Relaxed structures from a DFT study of interstitial N in YOF (R-3m)

They can include metastable forms and reference structures, such as a clean host or a free molecule. Learned potentials proposed many of the starting structures, and made any amorphous part.

A periodic cell (F44NO44Y44, charge +2, atomic moments summing to 0.8 μB), relaxed in r2SCAN:
133
Lattice="-1.8981 -1.0959 12.5995 -11.3886 2.1917 -6.2998 3.7962 -10.9587 -6.2998" pbc="T T T"
O -7.596 -8.766 -10.305
O -5.691 -7.681 -8.58
O -7.595 -4.389 -8.575
Y -7.579 -8.769 -8.03
Y -3.803 -8.796 -8.042
Y -5.698 -5.494 -8.009
F -1.896 -9.884 -6.984
F -3.802 -6.608 -6.958
F -9.506 -3.286 -7
F -7.524 -6.537 -6.921
F -9.569 1.052 -5.673
F -7.577 -8.758 -5.609
F -3.786 -8.773 -5.594
F -0.008 -8.753 -5.608
F -9.501 -5.48 -5.622
F -1.985 -5.407 -5.576
F -7.611 -2.2 -5.608
F -5.531 -5.397 -5.456
Y -1.884 -9.886 -4.563
Y -3.792 -6.692 -4.57
Y 0 -6.583 -4.563
Y -9.527 -3.291 -4.562
Y -5.808 -3.237 -4.571
Y -7.608 -0.002 -4.572
Y 1.904 -9.853 -4.549
Y -7.594 -6.57 -4.548
O -5.691 -7.701 -4.006
O -1.905 -7.673 -4
O 1.88 -7.661 -3.998
O -7.626 -4.377 -4.017
O -9.498 -1.099 -4.016
O -5.7 -1.111 -4.01
O -3.656 -4.186 -3.851
N -3.312 -3.043 -3.148
O -2.152 -3.311 -2.446
O -5.704 -9.89 -2.291
O -1.896 -9.859 -2.287
O 1.921 -9.847 -2.27
O -7.595 -6.577 -2.284
O -0.009 -6.573 -2.29
O -3.848 -6.543 -2.294
O -5.755 -3.38 -2.254
O -9.514 -3.295 -2.297
O -11.372 0.009 -2.319
O -7.576 -0.027 -2.293
O -3.79 -0.001 -2.298
Y -5.737 -7.728 -1.726
Y -1.901 -7.687 -1.728
Y 1.909 -7.681 -1.719
Y -9.499 -7.644 -1.719
Y -7.669 -4.396 -1.714
Y 0.082 -4.446 -1.725
Y -9.485 -1.102 -1.743
Y -5.688 -1.124 -1.733
Y -1.892 -0.968 -1.723
Y -4.015 -4.531 -1.419
F -0.168 -2.293 -0.842
F -7.594 -8.774 -0.68
F -3.808 -8.759 -0.704
F -0.017 -8.754 -0.688
F -9.524 -5.476 -0.668
F -1.931 -5.376 -0.717
F -7.598 -2.203 -0.68
F -9.482 1.078 -0.68
F -5.78 -5.558 -0.59
F -3.769 -2.257 -0.639
F 0.013 -10.951 0.69
F -9.498 -7.665 0.693
F -5.706 -7.702 0.71
F -1.92 -7.636 0.659
F -7.612 -4.396 0.708
F 0.004 -4.391 0.662
F -9.486 -1.106 0.691
F -5.677 -1.108 0.682
F -1.883 -1.066 0.663
F -3.844 -4.433 0.78
Y -7.605 -8.775 1.741
Y -3.815 -8.791 1.726
Y -0.011 -8.767 1.736
Y -11.332 -2.19 1.731
Y -7.584 -2.199 1.731
Y -0.002 -2.186 1.719
Y -9.487 1.066 1.732
Y -9.5 -5.485 1.754
Y -5.736 -5.509 1.812
Y -1.898 -5.5 1.757
Y -3.798 -2.169 1.756
O -5.723 -9.893 2.28
O -1.905 -9.876 2.28
O 1.903 -9.834 2.302
O -7.614 -6.593 2.33
O -3.812 -6.601 2.306
O -0.016 -6.582 2.291
O -9.482 -3.292 2.299
O -5.697 -3.293 2.298
O -1.895 -3.285 2.255
O -11.389 -0.008 2.296
O -7.582 -0.008 2.292
O -3.782 0.009 2.303
O -3.815 -8.789 4
O -0.025 -8.763 4.017
O -1.901 -5.483 3.998
O -11.378 -2.212 4.013
O -7.588 -2.196 4.013
O -3.786 -2.18 4.01
O -5.706 -5.487 4.052
Y -3.807 -6.608 4.546
Y -1.86 -3.267 4.496
Y -1.921 -9.854 4.561
Y -0.02 -6.574 4.572
Y -9.47 -3.292 4.566
Y -5.702 -3.272 4.552
Y -11.391 -0.01 4.557
Y -7.589 -0.011 4.569
Y -3.784 0.009 4.581
F -3.736 -4.373 5.525
F -0.015 -10.942 5.61
F -1.953 -7.65 5.642
F -7.615 -4.389 5.647
F 0.017 -4.39 5.596
F -9.495 -1.105 5.619
F -5.684 -1.104 5.625
F -1.882 -1.082 5.605
F -5.65 -3.341 6.944
F -1.797 -3.25 6.898
F -0.032 -6.563 7.006
F -7.589 -0.015 6.986
Y -3.569 -4.268 7.725
Y -5.68 -1.113 8.029
Y -1.851 -1.037 8.027
O -1.914 -5.421 8.601
O -3.692 -2.184 8.562
O -1.892 -1.061 10.327

A periodic cell (F44NO44Y44, charge -1), relaxed in r2SCAN:
133
Lattice="-1.8981 -1.0959 12.5995 -11.3886 2.1917 -6.2998 3.7962 -10.9587 -6.2998" pbc="T T T"
O -7.594 -8.763 -10.317
O -5.699 -7.673 -8.603
O -7.592 -4.383 -8.598
Y -7.593 -8.772 -8.042
Y -3.796 -8.757 -8.041
Y -5.69 -5.482 -8.043
F -1.898 -9.864 -6.986
F -7.583 -6.58 -6.996
F -3.817 -6.587 -6.982
F -9.489 -3.288 -6.996
F -7.583 -8.766 -5.616
F -3.792 -8.77 -5.612
F 0.002 -8.848 -5.572
F -9.465 -5.49 -5.636
F -5.696 -5.475 -5.618
F -1.94 -5.5 -5.589
F -7.594 -2.189 -5.622
F -9.499 1.099 -5.627
Y -5.683 -9.864 -4.563
Y -1.886 -9.863 -4.557
Y 1.89 -9.869 -4.567
Y -7.59 -6.575 -4.573
Y -3.796 -6.574 -4.564
Y 0.001 -6.573 -4.592
Y -9.497 -3.294 -4.567
Y -5.698 -3.278 -4.564
Y -7.6 0.005 -4.569
O -5.692 -7.669 -4.01
O -1.895 -7.673 -4.007
O 1.896 -7.676 -4.014
O -7.589 -4.386 -4.015
O -3.804 -4.38 -4.009
O -9.488 -1.091 -4.015
O -5.721 -1.086 -3.995
O -5.695 -9.859 -2.291
O -1.89 -9.858 -2.28
O 1.901 -9.862 -2.295
O -7.589 -6.576 -2.3
O -3.795 -6.573 -2.291
O 0.001 -6.574 -2.298
O -9.477 -3.289 -2.302
O -5.699 -3.287 -2.291
O -1.899 -3.293 -2.298
O -11.387 0.011 -2.3
O -7.585 0.017 -2.293
O -3.8 -0.018 -2.296
Y -9.494 -7.665 -1.746
Y -5.698 -7.669 -1.736
Y -1.891 -7.667 -1.735
Y 1.897 -7.672 -1.744
Y -7.599 -4.384 -1.74
Y -3.797 -4.379 -1.737
Y -0.001 -4.385 -1.745
Y -9.479 -1.085 -1.746
Y -5.699 -1.094 -1.733
Y -1.902 -1.104 -1.745
F -7.605 -8.771 -0.701
F -3.799 -8.764 -0.691
F 0.009 -8.764 -0.69
F -9.473 -5.49 -0.688
F -5.698 -5.481 -0.693
F -1.899 -5.48 -0.682
F -7.589 -2.188 -0.689
F -3.799 -2.193 -0.689
F -0.003 -2.189 -0.7
F -9.488 1.105 -0.689
F -11.193 -2.085 -0.636
F -0.005 -10.961 0.686
F -9.498 -7.674 0.677
F -5.721 -7.682 0.661
F -1.897 -7.684 0.677
F -7.593 -4.376 0.681
F -3.807 -4.38 0.676
F 0.007 -4.376 0.674
F -5.697 -1.092 0.687
F -1.902 -1.075 0.665
F -9.418 -1.049 0.729
Y -7.597 -8.767 1.724
Y -3.804 -8.757 1.735
Y 0.002 -8.757 1.734
Y -9.491 -5.478 1.73
Y -5.692 -5.486 1.736
Y -1.899 -5.479 1.74
Y -11.39 -2.191 1.706
Y -7.595 -2.18 1.738
Y -3.789 -2.199 1.742
Y -0.012 -2.195 1.733
O -3.832 -6.593 2.244
O 0.033 -6.592 2.244
O -5.707 -9.862 2.281
O -1.902 -9.869 2.285
O 1.904 -9.864 2.282
O -7.6 -6.578 2.283
O -9.489 -3.283 2.287
O -5.703 -3.285 2.291
O -1.899 -3.252 2.25
O -11.381 0.003 2.287
O -7.571 0.015 2.313
O -3.796 -0.017 2.308
N -1.9 -5.482 3.938
O -3.808 -8.774 3.998
O 0.007 -8.773 3.998
O -5.707 -5.485 4.002
O -11.394 -2.191 3.999
O -7.609 -2.179 4.008
O -3.8 -2.188 4.01
Y -1.901 -9.876 4.553
Y -3.789 -6.573 4.597
Y -0.007 -6.568 4.594
Y -9.498 -3.282 4.557
Y -5.711 -3.283 4.559
Y -1.9 -3.3 4.598
Y -11.39 -0.003 4.555
Y -7.593 0.007 4.571
Y -3.79 -0.008 4.568
O -1.897 -5.481 5.394
F 0.002 -10.958 5.596
F -7.604 -4.385 5.606
F -9.5 -1.093 5.612
F -5.7 -1.092 5.613
F -1.895 -1.076 5.618
F -1.907 -7.894 5.664
F -3.987 -4.272 5.667
F 0.036 -6.599 7.008
F -5.772 -3.25 7.027
F -1.896 -3.245 7.01
F -7.599 -0.001 6.982
Y -3.798 -4.385 8.008
Y -5.707 -1.103 8.035
Y -1.897 -1.095 8.03
O -1.899 -5.479 8.582
O -3.802 -2.192 8.583
O -1.902 -1.097 10.298

A periodic cell (F22NO22Y22, charge +3), relaxed in r2SCAN:
67
Lattice="7.5924 -6.5752 0 -7.5924 -2.1917 6.2998 -1.8981 -7.6711 -6.2998" pbc="T T T"
F -0.095 -8.782 -5.606
Y 3.745 -13.476 -4.941
Y -1.933 -9.94 -4.552
Y 1.76 -9.79 -4.627
O 3.876 -11.038 -4.078
O 0.002 -10.966 -4.025
O -2.022 -7.743 -3.987
O 1.806 -7.668 -4.037
O 2.009 -14.254 -3.891
N 4.705 -11.762 -3.392
O 4.045 -12.593 -2.625
O -0.02 -13.155 -2.301
O -1.877 -9.901 -2.255
O 1.965 -9.863 -2.333
O 5.527 -9.905 -2.316
O -0.05 -6.56 -2.301
O -5.751 -9.905 -2.202
Y 5.684 -7.672 -1.853
Y 0.02 -10.977 -1.769
Y 1.876 -7.617 -1.775
Y -3.817 -10.997 -1.722
Y -1.8 -7.752 -1.695
Y -0.052 -4.4 -1.721
Y -5.881 -7.764 -1.639
Y 3.703 -10.675 -1.31
F -3.827 -8.458 -0.876
F -0.078 -2.236 -0.762
F 2.065 -12.161 -0.742
F -5.757 -12.101 -0.657
F -1.89 -12.064 -0.689
F -7.663 -8.778 -0.674
F 0.056 -8.756 -0.72
F 1.907 -5.505 -0.679
F 3.724 -8.618 -0.596
F -2.034 -5.487 -0.631
F -2.004 -14.322 0.588
F 0.098 -10.987 0.597
F 5.675 -7.834 0.599
F -3.827 -10.957 0.682
F -5.76 -7.706 0.704
F -1.886 -7.72 0.667
F -0.02 -4.404 0.669
F 3.878 -4.42 0.716
F 1.926 -7.649 0.778
F -3.835 -4.322 0.849
Y -1.751 -11.964 1.588
Y -7.691 -8.762 1.735
Y -3.83 -8.76 1.695
Y 0.034 -8.738 1.719
Y 1.903 -5.487 1.726
Y -5.708 -5.516 1.78
Y -1.896 -5.508 1.762
Y 3.75 -8.791 1.874
O -1.862 -9.89 2.221
O 1.863 -9.891 2.333
O -7.634 -6.556 2.277
O -3.807 -6.592 2.266
O -0.002 -6.559 2.28
O -1.92 -3.3 2.344
O -3.822 -8.8 3.911
O -0.03 -8.766 3.982
O -5.745 -5.537 4.011
O -1.93 -5.491 4.036
Y -3.841 -6.586 4.529
Y -0.033 -6.58 4.526
Y -5.772 -3.346 4.584
F -1.975 -7.771 5.474

A periodic cell (F22NO22Y22, charge +3), relaxed in HSE06:
67
Lattice="7.5924 -6.5752 0 -7.5924 -2.1917 6.2998 -1.8981 -7.6711 -6.2998" pbc="T T T"
F 0.021 -8.723 -5.556
F 1.869 -11.956 -5.527
Y 3.829 -13.143 -4.572
Y -1.838 -9.807 -4.605
Y 1.868 -9.874 -4.47
O -0.013 -10.971 -4.004
O 3.798 -10.95 -3.975
O 2.012 -7.67 -3.965
O -1.878 -7.624 -4.036
O -1.894 -9.831 -2.362
O -0.028 -13.188 -2.346
O 1.867 -9.872 -2.264
O 5.765 -9.898 -2.317
O -3.803 -6.568 -2.304
O 0.027 -6.586 -2.327
Y -3.771 -10.925 -1.917
Y -0.051 -10.993 -1.771
Y 3.805 -10.985 -1.765
Y -5.718 -7.65 -1.83
Y -1.896 -7.647 -1.801
Y 0.07 -4.413 -1.808
Y 5.876 -7.815 -1.696
Y 1.771 -7.75 -1.69
F -3.847 -8.84 -0.862
F -1.908 -12.072 -0.791
F 3.816 -8.688 -0.797
F 2.067 -5.494 -0.808
F 0.124 -2.23 -0.763
F 1.841 -12.045 -0.72
F -7.506 -8.753 -0.693
F -0.024 -8.761 -0.704
F -1.861 -5.444 -0.727
F -5.764 -11.887 -0.642
F -3.793 -11.113 0.545
F -1.996 -7.69 0.575
F 5.761 -7.654 0.596
F 1.867 -7.637 0.633
F 0.092 -4.426 0.602
F -1.869 -14.235 0.657
F -0.079 -10.95 0.686
F -5.491 -7.59 0.736
F -3.812 -4.636 0.818
Y -3.847 -9.09 1.289
Y -5.856 -5.365 1.618
Y -1.751 -5.385 1.606
Y -1.91 -12.123 1.713
Y -7.572 -8.767 1.703
Y -0.071 -8.737 1.713
Y 3.789 -8.728 1.667
Y 1.893 -5.494 1.739
O -1.851 -3.259 2.149
O 1.841 -9.803 2.201
O 3.813 -6.566 2.222
O -2.011 -9.902 2.261
O -7.574 -6.584 2.254
O -0.034 -6.57 2.264
O -3.458 -7.047 2.509
N -2.802 -7.83 3.249
O -3.567 -8.557 3.939
O -5.561 -5.451 3.861
O -2.003 -5.412 3.925
O -3.794 -2.185 3.871
O -0.004 -8.769 3.988
Y -0.053 -6.561 4.533
Y -5.669 -3.205 4.466
Y -3.827 -6.223 4.909
F -1.958 -7.553 5.665

A periodic cell (F22NO22Y22, charge +2, net moment 1 μB), relaxed in HSE06:
67
Lattice="7.5924 -6.5752 0 -7.5924 -2.1917 6.2998 -1.8981 -7.6711 -6.2998" pbc="T T T"
F -0.092 -8.776 -5.657
F 2.071 -11.965 -5.453
Y 3.806 -13.242 -4.554
Y -1.947 -9.861 -4.571
Y 1.777 -9.795 -4.607
O -0.041 -10.935 -4.057
O 1.858 -7.687 -4.016
O -1.896 -7.646 -3.992
O 3.92 -10.707 -3.855
N 4.262 -9.59 -3.163
O 5.401 -9.848 -2.474
O 0.018 -13.135 -2.321
O -5.736 -9.868 -2.28
O 1.843 -9.947 -2.286
O -1.937 -9.835 -2.329
O 0.039 -6.568 -2.278
O -3.841 -6.531 -2.314
Y -3.834 -10.93 -1.764
Y -0.049 -10.936 -1.817
Y 1.929 -7.729 -1.756
Y 5.702 -7.542 -1.758
Y -5.725 -7.702 -1.732
Y -1.894 -7.663 -1.734
Y 0.106 -4.459 -1.687
Y 3.589 -11.102 -1.439
F -0.189 -2.289 -0.853
F -1.854 -12.022 -0.768
F -5.724 -12.054 -0.668
F -3.809 -8.732 -0.698
F -0.02 -8.748 -0.721
F -1.922 -5.35 -0.741
F 1.969 -5.443 -0.655
F 1.848 -12.146 -0.61
F 3.816 -8.835 -0.627
F -7.62 -8.715 -0.647
F -3.759 -10.973 0.623
F 0.084 -10.916 0.606
F -1.986 -14.147 0.723
F 1.908 -7.663 0.664
F -1.899 -7.599 0.656
F 5.717 -7.623 0.683
F 0.005 -4.385 0.673
F -5.703 -7.686 0.764
F -3.841 -4.444 0.77
Y -1.678 -11.919 1.438
Y -3.788 -8.783 1.736
Y 0.046 -8.706 1.717
Y 1.918 -5.475 1.741
Y 3.768 -8.766 1.757
Y -7.604 -8.736 1.756
Y -5.671 -5.509 1.822
Y -1.877 -5.484 1.768
O -1.796 -9.819 2.248
O 1.884 -9.873 2.31
O -3.773 -6.595 2.331
O 3.81 -6.599 2.296
O -7.626 -6.508 2.342
O 0.026 -6.547 2.295
O -1.929 -3.278 2.274
O -3.795 -8.773 3.997
O 0.007 -8.723 4.013
O -5.676 -5.497 4.043
O -1.883 -5.456 4.013
Y 0.02 -6.556 4.537
Y -3.761 -6.564 4.563
Y -5.718 -3.283 4.553
F -1.906 -7.667 5.603

A periodic cell (F22NO22Y22, charge +1), relaxed in HSE06:
67
Lattice="7.5924 -6.5752 0 -7.5924 -2.1917 6.2998 -1.8981 -7.6711 -6.2998" pbc="T T T"
F -0.069 -8.784 -5.646
F 2.033 -11.984 -5.489
Y -1.935 -9.858 -4.569
Y 1.818 -9.813 -4.568
Y 3.815 -13.201 -4.53
O -0.036 -10.943 -4.044
O 1.867 -7.679 -4.023
O -1.891 -7.648 -3.989
O 3.92 -10.842 -3.882
N 4.28 -9.614 -3.148
O 5.531 -9.907 -2.432
O 0.006 -13.142 -2.309
O -5.72 -9.861 -2.284
O 1.79 -9.91 -2.287
O -1.934 -9.843 -2.321
O -3.826 -6.567 -2.291
O 0.033 -6.567 -2.283
Y -3.828 -10.94 -1.758
Y -0.055 -10.949 -1.783
Y 1.922 -7.718 -1.76
Y 5.69 -7.575 -1.771
Y -5.716 -7.686 -1.728
Y -1.897 -7.659 -1.728
Y 0.055 -4.433 -1.732
Y 3.644 -11.021 -1.535
F -0.149 -2.257 -0.813
F -5.727 -12.059 -0.676
F -1.885 -12.031 -0.734
F -3.801 -8.752 -0.686
F -7.602 -8.74 -0.66
F -0.029 -8.743 -0.692
F -1.909 -5.412 -0.716
F 1.944 -5.426 -0.665
F 1.853 -12.094 -0.646
F 3.817 -8.789 -0.62
F -3.791 -10.97 0.625
F 0.045 -10.923 0.643
F -1.943 -14.201 0.69
F -5.689 -7.674 0.722
F -1.906 -7.606 0.665
F 1.907 -7.643 0.665
F 5.72 -7.615 0.698
F -3.827 -4.418 0.734
F -0.006 -4.377 0.67
Y -1.773 -11.935 1.537
Y -3.786 -8.785 1.74
Y -7.6 -8.738 1.742
Y 0.041 -8.708 1.721
Y 1.908 -5.466 1.741
Y 3.781 -8.752 1.752
Y -5.68 -5.492 1.782
Y -1.888 -5.477 1.753
O 1.895 -9.857 2.3
O -1.804 -9.771 2.261
O -3.786 -6.585 2.32
O 3.806 -6.579 2.3
O -7.596 -6.544 2.308
O 0.014 -6.545 2.294
O -1.925 -3.275 2.277
O -3.804 -8.765 4
O 0.01 -8.73 4.018
O -5.696 -5.482 4.019
O -1.894 -5.461 4.006
Y 0.009 -6.559 4.548
Y -3.783 -6.561 4.557
Y -5.712 -3.28 4.552
F -1.914 -7.668 5.593

A periodic cell (F22NO22Y22, net moment 1 μB), relaxed in HSE06:
67
Lattice="7.5924 -6.5752 0 -7.5924 -2.1917 6.2998 -1.8981 -7.6711 -6.2998" pbc="T T T"
F -0.036 -8.812 -5.608
Y 3.803 -13.209 -4.566
Y -1.924 -9.941 -4.589
Y 1.891 -9.882 -4.587
O 0.04 -10.979 -4.035
O 3.777 -11.007 -4.019
O -1.914 -7.724 -4.022
O 1.88 -7.707 -4.022
O -1.919 -9.932 -2.34
O 1.883 -9.898 -2.313
O 5.669 -9.896 -2.326
O -3.802 -6.622 -2.309
O -0.022 -6.615 -2.313
O 0.07 -13.234 -2.247
Y -3.839 -11.025 -1.783
Y -0.012 -11.028 -1.791
Y 3.774 -10.997 -1.768
Y -1.917 -7.734 -1.766
Y 1.881 -7.715 -1.759
Y 5.677 -7.684 -1.77
Y -0.04 -4.417 -1.781
Y -5.689 -7.731 -1.739
F -0.031 -2.082 -0.794
F -5.769 -12.067 -0.695
F -1.928 -12.098 -0.713
F 1.901 -12.078 -0.687
F -7.652 -8.837 -0.679
F -3.815 -8.845 -0.722
F -0.028 -8.814 -0.717
F 3.795 -8.799 -0.727
F -1.951 -5.526 -0.695
F 1.884 -5.532 -0.685
F -0.038 -4.241 0.454
F -1.96 -7.734 0.646
F 1.9 -7.734 0.642
F -1.932 -14.283 0.663
F -3.817 -11.008 0.668
F -0.043 -10.993 0.657
F -5.724 -7.735 0.652
F 5.675 -7.728 0.677
F -3.855 -4.398 0.668
F 3.815 -4.421 0.652
Y -1.937 -12.095 1.727
Y -0.034 -8.866 1.678
Y -7.612 -8.83 1.726
Y -3.824 -8.809 1.715
Y 3.754 -8.789 1.717
Y -5.76 -5.527 1.713
Y -2.077 -5.463 1.698
Y 2.023 -5.466 1.705
O -7.635 -6.625 2.241
N -0.027 -6.564 2.164
O -1.921 -9.91 2.271
O 1.845 -9.913 2.269
O -3.883 -6.62 2.264
O 3.82 -6.614 2.278
O -1.985 -3.304 2.274
O -0.028 -5.282 2.576
O -0.034 -8.695 3.908
O -3.822 -8.805 3.972
O -2.029 -5.561 4.047
O -5.748 -5.515 3.977
O -3.843 -2.234 3.979
Y -3.864 -6.621 4.542
Y -5.742 -3.305 4.525
Y -0.03 -6.579 4.651
F -1.901 -7.746 5.616

A periodic cell (F22NO22Y22, charge -1), relaxed in HSE06:
67
Lattice="7.5924 -6.5752 0 -7.5924 -2.1917 6.2998 -1.8981 -7.6711 -6.2998" pbc="T T T"
F -0.058 -8.789 -5.622
Y 3.788 -13.207 -4.588
Y -1.926 -9.962 -4.579
Y 1.887 -9.889 -4.592
O 0.037 -10.955 -4.042
O 3.775 -11.001 -4.029
O -1.926 -7.735 -4.025
O 1.872 -7.712 -4.033
O -1.918 -9.93 -2.328
O 1.886 -9.901 -2.311
O 5.672 -9.906 -2.339
O -3.8 -6.618 -2.324
O -0.029 -6.615 -2.339
O 0.145 -13.198 -2.233
Y -3.834 -11.037 -1.793
Y -0.014 -11.033 -1.788
Y 3.777 -11.002 -1.772
Y -5.677 -7.737 -1.754
Y -1.916 -7.733 -1.773
Y 1.87 -7.718 -1.767
Y 5.68 -7.697 -1.768
Y -0.037 -4.421 -1.787
F -0.033 -2.158 -0.767
F -5.79 -12.062 -0.661
F -1.923 -12.109 -0.706
F 1.936 -12.062 -0.664
F -7.641 -8.82 -0.708
F -3.813 -8.843 -0.727
F -0.03 -8.794 -0.724
F 3.796 -8.818 -0.733
F -1.944 -5.534 -0.719
F 1.862 -5.538 -0.708
F -0.043 -4.289 0.469
F -5.725 -7.737 0.646
F -1.976 -7.736 0.638
F 1.916 -7.737 0.626
F -1.931 -14.296 0.678
F -3.812 -11.006 0.659
F -0.038 -10.976 0.653
F 5.679 -7.718 0.651
F -3.82 -4.402 0.676
F 3.79 -4.432 0.655
Y -1.923 -12.086 1.708
Y -7.628 -8.823 1.702
Y -3.822 -8.803 1.714
Y -0.033 -8.764 1.731
Y 3.752 -8.792 1.716
Y -5.737 -5.509 1.708
Y -1.972 -5.479 1.715
Y 1.922 -5.482 1.722
O -7.623 -6.616 2.234
N -0.024 -6.579 2.241
O -1.925 -9.898 2.269
O 1.852 -9.897 2.268
O -3.873 -6.629 2.258
O 3.81 -6.626 2.266
O -1.978 -3.28 2.267
O -0.027 -5.206 2.736
O -3.832 -8.819 3.973
O -0.035 -8.798 3.97
O -5.748 -5.514 3.972
O -3.838 -2.247 3.982
O -2.099 -5.533 4.061
Y -3.874 -6.63 4.54
Y -0.03 -6.562 4.523
Y -5.746 -3.314 4.534
F -1.917 -7.731 5.59

A periodic cell (F22NO22Y22, charge -2, net moment 1 μB), relaxed in HSE06:
67
Lattice="7.5924 -6.5752 0 -7.5924 -2.1917 6.2998 -1.8981 -7.6711 -6.2998" pbc="T T T"
F 1.933 -12.02 -5.551
F 0.011 -8.808 -5.524
Y 3.833 -13.122 -4.48
Y -1.874 -9.872 -4.51
Y 1.89 -9.864 -4.499
O 2.015 -14.193 -3.986
O 1.909 -7.66 -3.959
O 0.017 -10.987 -3.935
O 3.78 -10.93 -3.899
O -1.876 -7.662 -3.95
O -5.54 -9.942 -2.269
O -1.868 -9.847 -2.251
O 0.02 -13.072 -2.173
O 5.708 -9.882 -2.225
O 1.895 -9.839 -2.234
O -3.764 -6.57 -2.208
O 0.015 -6.556 -2.199
Y -3.731 -10.998 -1.683
Y 3.791 -10.973 -1.664
Y 0.016 -10.941 -1.661
Y -5.758 -7.782 -1.675
Y -1.886 -7.657 -1.686
Y 1.894 -7.651 -1.702
Y 5.67 -7.696 -1.678
Y 0.038 -4.371 -1.673
F -5.697 -12.04 -0.625
F -1.871 -12.019 -0.609
F 1.92 -12.018 -0.613
N -7.578 -8.793 -0.553
F -3.768 -8.794 -0.623
F -0.005 -8.762 -0.628
F 3.802 -8.78 -0.64
F -1.884 -5.476 -0.607
F 1.937 -5.478 -0.593
F 0.028 -2.173 -0.646
F 1.912 -7.689 0.643
F -1.898 -7.689 0.738
F 5.717 -7.713 0.742
F -3.763 -4.375 0.746
F 0.037 -4.358 0.718
F -1.997 -14.15 0.799
F -3.8 -10.982 0.751
F -0.005 -10.945 0.755
F -5.554 -7.606 0.792
Y -7.583 -8.742 1.728
Y -1.894 -12.046 1.809
Y -3.774 -8.758 1.801
Y 0.06 -8.742 1.829
Y 3.772 -8.74 1.835
Y -5.669 -5.511 1.818
Y -1.896 -5.46 1.814
Y 1.917 -5.561 1.87
O 1.916 -9.975 2.307
O -1.919 -9.878 2.338
O -7.586 -6.568 2.349
O -0.073 -6.519 2.308
O -1.847 -3.3 2.339
O -3.748 -6.569 2.388
F 1.92 -7.682 3.102
O -0.124 -8.838 4.022
O -3.8 -8.762 4.065
O -5.673 -5.513 4.073
O -1.875 -5.492 4.102
Y 0.097 -6.681 4.622
Y -3.774 -6.553 4.64
Y -5.679 -3.139 4.574
F -1.888 -7.705 5.695

A periodic cell (F22NO22Y22, charge -3), relaxed in HSE06:
67
Lattice="7.5924 -6.5752 0 -7.5924 -2.1917 6.2998 -1.8981 -7.6711 -6.2998" pbc="T T T"
F 1.927 -12.014 -5.551
F 0.005 -8.91 -5.482
Y 3.825 -13.131 -4.464
Y -1.878 -9.877 -4.51
Y 1.89 -9.869 -4.495
O 2.009 -14.192 -3.997
O -1.883 -7.676 -3.969
O 1.919 -7.669 -3.981
O 0.017 -10.976 -3.933
O 3.778 -10.924 -3.897
O -5.546 -9.942 -2.264
O -1.874 -9.845 -2.251
O 0.018 -13.016 -2.244
O 5.71 -9.883 -2.23
O 1.897 -9.835 -2.23
O 0.013 -6.565 -2.189
O -3.731 -6.543 -2.212
Y -3.74 -10.993 -1.685
Y 3.795 -10.976 -1.661
Y 0.014 -10.931 -1.672
Y 5.675 -7.69 -1.675
Y -1.885 -7.648 -1.699
Y 1.884 -7.644 -1.719
Y 0.041 -4.39 -1.692
Y -5.869 -7.793 -1.613
F -5.69 -12.034 -0.607
F -1.855 -12.023 -0.607
F 1.907 -12.021 -0.612
N -7.579 -8.775 -0.581
F -3.768 -8.793 -0.617
F -0.01 -8.766 -0.626
F 3.809 -8.785 -0.642
F -1.876 -5.463 -0.596
F 1.943 -5.489 -0.597
F 0.011 -2.183 -0.641
F 1.914 -7.699 0.62
F -3.781 -10.986 0.746
F -1.902 -7.688 0.732
F 5.711 -7.716 0.737
F -3.77 -4.384 0.747
F 0.048 -4.358 0.717
F -2.022 -14.148 0.805
F -0.005 -10.94 0.759
F -5.538 -7.599 0.803
Y -7.582 -8.766 1.593
Y -1.887 -12.048 1.812
Y -3.768 -8.759 1.794
Y 0.077 -8.736 1.848
Y -5.67 -5.502 1.842
Y -1.889 -5.464 1.832
Y 3.756 -8.735 1.854
Y 1.916 -5.551 1.858
O 1.915 -9.974 2.319
O -1.914 -9.877 2.341
O -7.59 -6.571 2.334
O -0.072 -6.52 2.294
O -1.853 -3.298 2.336
O -3.74 -6.575 2.388
F 1.915 -7.673 3.059
O -0.122 -8.838 4.032
O -3.8 -8.767 4.058
O -5.67 -5.55 4.079
O -1.896 -5.467 4.102
Y -3.761 -6.551 4.638
Y 0.203 -6.689 4.68
Y -5.679 -3.075 4.679
F -1.902 -7.709 5.7
